Relaxed structures: GaAlN2

One point defect at a time was put into GaAlN2: N vacancy (site 2 of 6); N vacancy (site 3 of 6); Ga-on-Al antisite (site 2 of 3). The perfect cell has 36 atoms. Its lattice was held, and the atoms relaxed.

GaAlN2 (Cm), relaxed in r2SCAN (VASP):
{"group": "Cm", "cell": {"a": 11.551, "b": 3.146, "c": 7.457, "beta": 104.98}, "sites": [["Al", "2a", 0.2249, 0, 0.4449], ["Al", "2a", 0.3894, 0.5, 0.7743], ["Al", "2a", 0.4445, 0.5, 0.3903], ["Ga", "2a", 0.0546, 0.5, 0.1125], ["Ga", "2a", 0.1114, 0.5, 0.7192], ["Ga", "2a", 0.2787, 0, 0.0554], ["N", "2a", 0.0966, 0, 0.5615], ["N", "2a", 0.1536, 0, 0.1869], ["N", "2a", 0.2664, 0.5, 0.8995], ["N", "2a", 0.3192, 0.5, 0.5147], ["N", "2a", 0.4296, 0, 0.2463], ["N", "2a", 0.4813, 0, 0.8445]]}

A neutral N vacancy (site 2 of 6) in GaAlN2 (Cm), 36-atom cell, spin-polarized, relaxed in r2SCAN (VASP):
35
Lattice="-1.9408 0 7.1997 -5.7753 -4.7196 -0.0112 5.7753 -4.7196 0.0112" pbc="T T T"
Ga -2.662 -4.711 0.374
Ga 3.114 -3.155 0.386
Ga 3.123 -6.293 0.524
Ga 0.41 -7.877 0.791
Ga 0.41 -4.708 0.791
Ga 0.379 -1.573 0.916
N 1.334 -6.293 1.344
N -4.336 -4.697 1.331
N 1.439 -3.168 1.342
N -1.292 -7.883 1.756
N -1.292 -4.702 1.756
Al -1.389 -6.293 2.793
Al 4.37 -4.716 2.803
Al -1.405 -3.15 2.792
Al 1.731 -6.293 3.183
Al -4.036 -4.72 3.186
Al 1.739 -3.146 3.197
N -3.08 -6.293 3.687
N 2.696 -4.733 3.714
N -3.079 -3.133 3.702
N 0.025 -6.293 4.038
N -5.755 -4.728 4.021
N 0.02 -3.138 4.032
Ga -0.108 -7.856 5.183
Ga -0.108 -4.73 5.183
Ga -0.115 -1.573 5.195
Al -2.775 -6.293 5.559
Al 2.999 -4.738 5.598
Al -2.777 -3.128 5.587
N -1.859 -7.871 6.065
N -1.859 -4.714 6.065
N -1.845 -1.573 6.119
N -4.433 -6.293 6.461
N 1.334 -4.743 6.49
N -4.441 -3.123 6.479

A neutral N vacancy (site 2 of 6) in GaAlN2 (Cm), 36-atom cell, spin-polarized, relaxed in PBEsol (VASP):
35
Lattice="-1.9411 0 7.1997 -5.7755 -4.7212 -0.011 5.7755 -4.7212 0.011" pbc="T T T"
Ga -2.669 -4.713 0.379
Ga 3.107 -3.155 0.39
Ga 3.133 -6.295 0.504
Ga 0.411 -7.875 0.793
Ga 0.411 -4.714 0.793
Ga 0.367 -1.574 0.893
N 1.354 -6.295 1.342
N -4.355 -4.707 1.329
N 1.421 -3.161 1.34
N -1.292 -7.885 1.749
N -1.292 -4.705 1.749
Al -1.388 -6.295 2.794
Al 4.377 -4.729 2.801
Al -1.399 -3.14 2.79
Al 1.73 -6.295 3.189
Al -4.037 -4.722 3.188
Al 1.738 -3.147 3.199
N -3.079 -6.295 3.689
N 2.696 -4.735 3.709
N -3.079 -3.134 3.698
N 0.025 -6.295 4.046
N -5.753 -4.728 4.033
N 0.023 -3.14 4.044
Ga -0.108 -7.858 5.185
Ga -0.108 -4.731 5.185
Ga -0.113 -1.574 5.195
Al -2.776 -6.295 5.565
Al 3.001 -4.734 5.596
Al -2.775 -3.134 5.585
N -1.851 -7.872 6.071
N -1.851 -4.718 6.071
N -1.843 -1.574 6.117
N -4.442 -6.295 6.469
N 1.331 -4.739 6.49
N -4.445 -3.129 6.479

A neutral N vacancy (site 3 of 6) in GaAlN2 (Cm), 36-atom cell, spin-polarized, relaxed in r2SCAN (VASP):
35
Lattice="-1.9408 0 7.1997 -5.7753 -4.7196 -0.0112 5.7753 -4.7196 0.0112" pbc="T T T"
Ga 3.13 -6.293 0.434
Ga -2.672 -4.731 0.382
Ga 3.103 -3.135 0.394
Ga 0.414 -7.871 0.824
Ga 0.414 -4.715 0.824
Ga 0.327 -1.573 0.762
N -4.368 -4.731 1.327
N 1.408 -3.135 1.339
N 1.413 -6.293 1.354
N -1.3 -7.864 1.766
N -1.3 -4.722 1.766
N -1.333 -1.573 1.848
Al -1.392 -6.293 2.804
Al 4.377 -4.708 2.839
Al -1.399 -3.158 2.828
Al 1.75 -6.293 3.211
Al -4.035 -4.73 3.189
Al 1.74 -3.136 3.2
N -3.076 -6.293 3.698
N 2.69 -4.713 3.735
N -3.085 -3.153 3.724
N 0.036 -6.293 4.04
N -5.728 -4.688 4.016
N 0.047 -3.178 4.027
Ga -0.223 -1.573 5.139
Ga -0.083 -7.857 5.176
Ga -0.083 -4.728 5.176
Al -2.795 -6.293 5.564
Al 3.021 -4.707 5.594
Al -2.754 -3.159 5.583
N -1.835 -7.864 6.085
N -1.835 -4.721 6.085
N -4.482 -6.293 6.434
N 1.36 -4.736 6.485
N -4.416 -3.13 6.474

A neutral N vacancy (site 3 of 6) in GaAlN2 (Cm), 36-atom cell, spin-polarized, relaxed in PBEsol (VASP):
35
Lattice="-1.9411 0 7.1997 -5.7755 -4.7212 -0.011 5.7755 -4.7212 0.011" pbc="T T T"
Ga 3.124 -6.295 0.433
Ga -2.673 -4.732 0.38
Ga 3.102 -3.137 0.391
Ga 0.413 -7.873 0.823
Ga 0.413 -4.716 0.823
Ga 0.332 -1.574 0.761
N 1.408 -6.295 1.35
N -4.371 -4.733 1.319
N 1.405 -3.136 1.33
N -1.301 -7.867 1.757
N -1.301 -4.722 1.757
N -1.329 -1.574 1.833
Al -1.39 -6.295 2.802
Al 4.377 -4.711 2.838
Al -1.398 -3.158 2.827
Al 1.748 -6.295 3.212
Al -4.035 -4.73 3.188
Al 1.741 -3.138 3.199
N -3.076 -6.295 3.696
N 2.69 -4.716 3.736
N -3.085 -3.153 3.725
N 0.034 -6.295 4.048
N -5.729 -4.689 4.025
N 0.046 -3.179 4.036
Ga -0.219 -1.574 5.14
Ga -0.084 -7.86 5.18
Ga -0.084 -4.73 5.18
Al -2.794 -6.295 5.566
Al 3.028 -4.721 5.6
Al -2.747 -3.148 5.589
N -1.83 -7.869 6.089
N -1.83 -4.721 6.089
N -4.489 -6.295 6.437
N 1.355 -4.738 6.489
N -4.42 -3.13 6.478

A neutral Ga-on-Al antisite (site 2 of 3) in GaAlN2 (Cm), 36-atom cell, relaxed in r2SCAN (VASP):
36
Lattice="-1.9408 0 7.1997 -5.7753 -4.7196 -0.0112 5.7753 -4.7196 0.0112" pbc="T T T"
Ga 3.119 -6.293 0.399
Ga -2.663 -4.719 0.393
Ga 3.112 -3.147 0.404
Ga 0.409 -7.87 0.806
Ga 0.409 -4.716 0.806
Ga 0.414 -1.573 0.81
N 1.407 -6.293 1.301
N -4.364 -4.719 1.338
N 1.412 -3.147 1.349
N -1.289 -7.863 1.769
N -1.289 -4.722 1.769
N -1.291 -1.573 1.773
Al -1.413 -6.293 2.806
Al 4.385 -4.715 2.818
Al -1.39 -3.151 2.807
Ga 1.728 -6.293 3.212
Al -4.041 -4.726 3.197
Al 1.734 -3.14 3.208
N -3.093 -6.293 3.701
N 2.715 -4.679 3.724
N -3.06 -3.187 3.713
N -5.745 -4.718 4.034
N 0.03 -3.148 4.046
N -0.026 -6.293 4.073
Ga -0.116 -7.873 5.189
Ga -0.116 -4.713 5.189
Ga -0.108 -1.573 5.179
Al -2.779 -6.293 5.571
Al 2.997 -4.716 5.588
Al -2.778 -3.15 5.577
N -1.859 -7.867 6.083
N -1.859 -4.718 6.083
N -1.855 -1.573 6.079
N -4.444 -6.293 6.47
N 1.334 -4.718 6.479
N -4.442 -3.148 6.468

A neutral Ga-on-Al antisite (site 2 of 3) in GaAlN2 (Cm), 36-atom cell, relaxed in PBEsol (VASP):
36
Lattice="-1.9411 0 7.1997 -5.7755 -4.7212 -0.011 5.7755 -4.7212 0.011" pbc="T T T"
Ga 3.117 -6.295 0.398
Ga -2.665 -4.721 0.392
Ga 3.111 -3.148 0.403
Ga 0.41 -7.872 0.806
Ga 0.41 -4.718 0.806
Ga 0.415 -1.574 0.808
N 1.406 -6.295 1.303
N -4.366 -4.721 1.332
N 1.409 -3.148 1.343
N -1.288 -7.866 1.761
N -1.288 -4.723 1.761
N -1.289 -1.574 1.763
Al -1.41 -6.295 2.804
Al 4.386 -4.718 2.815
Al -1.389 -3.151 2.804
Ga 1.727 -6.295 3.213
Al -4.043 -4.726 3.196
Al 1.733 -3.142 3.207
N -3.093 -6.295 3.701
N 2.712 -4.687 3.721
N -3.064 -3.182 3.71
N -5.747 -4.72 4.042
N -0.021 -6.295 4.078
N 0.028 -3.149 4.053
Ga -0.116 -7.875 5.191
Ga -0.116 -4.714 5.191
Ga -0.108 -1.574 5.18
Al -2.778 -6.295 5.574
Al 2.998 -4.719 5.59
Al -2.777 -3.15 5.579
N -1.853 -7.87 6.087
N -1.853 -4.72 6.087
N -1.849 -1.574 6.083
N -4.449 -6.295 6.474
N 1.328 -4.72 6.483
N -4.448 -3.149 6.472
